Relaxed structures: GaAlN2

Biaxial strain was applied to GaAlN2 in the (001) plane. Positive strain is tensile. The atoms and the rest of the lattice relaxed, so that the only stress is the imposed one.

GaAlN2 (I-42d), relaxed in r2SCAN (VASP):
{"group": "I-42d", "cell": {"a": 4.434, "c": 8.877}, "sites": [["Al", "4b", 0, 0, 0.5], ["Ga", "4a", 0, 0, 0], ["N", "8d", 0.2365, 0.75, 0.625]]}

GaAlN2 (I-42d), relaxed in HSE06 (VASP):
{"group": "I-42d", "cell": {"a": 4.427, "c": 8.864}, "sites": [["Al", "4b", 0, 0, 0.5], ["Ga", "4a", 0, 0, 0], ["N", "8d", 0.2376, 0.75, 0.625]]}

GaAlN2 (I-42d), -0.75% biaxial strain in the (001) plane, relaxed in r2SCAN (VASP):
{"group": "I-42d", "cell": {"a": 4.401, "c": 8.947}, "sites": [["Al", "4b", 0, 0, 0.5], ["Ga", "4a", 0, 0, 0], ["N", "8d", 0.2364, 0.75, 0.625]]}

GaAlN2 (I-42d), -0.75% biaxial strain in the (001) plane, relaxed in PBEsol (Quantum ESPRESSO):
{"group": "I-42d", "cell": {"a": 4.403, "c": 8.957}, "sites": [["Al", "4b", 0, 0, 0.5], ["Ga", "4a", 0, 0, 0], ["N", "8d", 0.238, 0.75, 0.625]]}

GaAlN2 (I-42d), -0.75% biaxial strain in the (001) plane, relaxed in HSE06 (VASP):
{"group": "I-42d", "cell": {"a": 4.394, "c": 8.933}, "sites": [["Al", "4b", 0, 0, 0.5], ["Ga", "4a", 0, 0, 0], ["N", "8d", 0.2375, 0.75, 0.625]]}

GaAlN2 (I-42d), -1.5% biaxial strain in the (001) plane, relaxed in r2SCAN (VASP):
{"group": "I-42d", "cell": {"a": 4.368, "c": 9.014}, "sites": [["Al", "4b", 0, 0, 0.5], ["Ga", "4a", 0, 0, 0], ["N", "8d", 0.2364, 0.75, 0.625]]}

GaAlN2 (I-42d), -1.5% biaxial strain in the (001) plane, relaxed in PBEsol (Quantum ESPRESSO):
{"group": "I-42d", "cell": {"a": 4.37, "c": 9.027}, "sites": [["Al", "4b", 0, 0, 0.5], ["Ga", "4a", 0, 0, 0], ["N", "8d", 0.2379, 0.75, 0.625]]}

GaAlN2 (I-42d), -1.5% biaxial strain in the (001) plane, relaxed in HSE06 (VASP):
{"group": "I-42d", "cell": {"a": 4.361, "c": 9.003}, "sites": [["Al", "4b", 0, 0, 0.5], ["Ga", "4a", 0, 0, 0], ["N", "8d", 0.2374, 0.75, 0.625]]}

GaAlN2 (I-42d), -2.25% biaxial strain in the (001) plane, relaxed in r2SCAN (VASP):
{"group": "I-42d", "cell": {"a": 4.334, "c": 9.08}, "sites": [["Al", "4b", 0, 0, 0.5], ["Ga", "4a", 0, 0, 0], ["N", "8d", 0.2363, 0.75, 0.625]]}

GaAlN2 (I-42d), -2.25% biaxial strain in the (001) plane, relaxed in PBEsol (Quantum ESPRESSO):
{"group": "I-42d", "cell": {"a": 4.337, "c": 9.095}, "sites": [["Al", "4b", 0, 0, 0.5], ["Ga", "4a", 0, 0, 0], ["N", "8d", 0.2379, 0.75, 0.625]]}

GaAlN2 (I-42d), -2.25% biaxial strain in the (001) plane, relaxed in HSE06 (VASP):
{"group": "I-42d", "cell": {"a": 4.328, "c": 9.07}, "sites": [["Al", "4b", 0, 0, 0.5], ["Ga", "4a", 0, 0, 0], ["N", "8d", 0.2374, 0.75, 0.625]]}

GaAlN2 (I-42d), -2.25% biaxial strain in the (001) plane, other dimensions held, relaxed in r2SCAN (VASP):
{"group": "I-42d", "cell": {"a": 4.334, "c": 8.877}, "sites": [["Al", "4b", 0, 0, 0.5], ["Ga", "4a", 0, 0, 0], ["N", "8d", 0.2364, 0.75, 0.625]]}

GaAlN2 (I-42d), -2.25% biaxial strain in the (001) plane, other dimensions held, relaxed in PBEsol (Quantum ESPRESSO):
{"group": "I-42d", "cell": {"a": 4.337, "c": 8.885}, "sites": [["Al", "4b", 0, 0, 0.5], ["Ga", "4a", 0, 0, 0], ["N", "8d", 0.2379, 0.75, 0.625]]}

GaAlN2 (I-42d), -2.25% biaxial strain in the (001) plane, other dimensions held, relaxed in HSE06 (VASP):
{"group": "I-42d", "cell": {"a": 4.328, "c": 8.864}, "sites": [["Al", "4b", 0, 0, 0.5], ["Ga", "4a", 0, 0, 0], ["N", "8d", 0.2374, 0.75, 0.625]]}
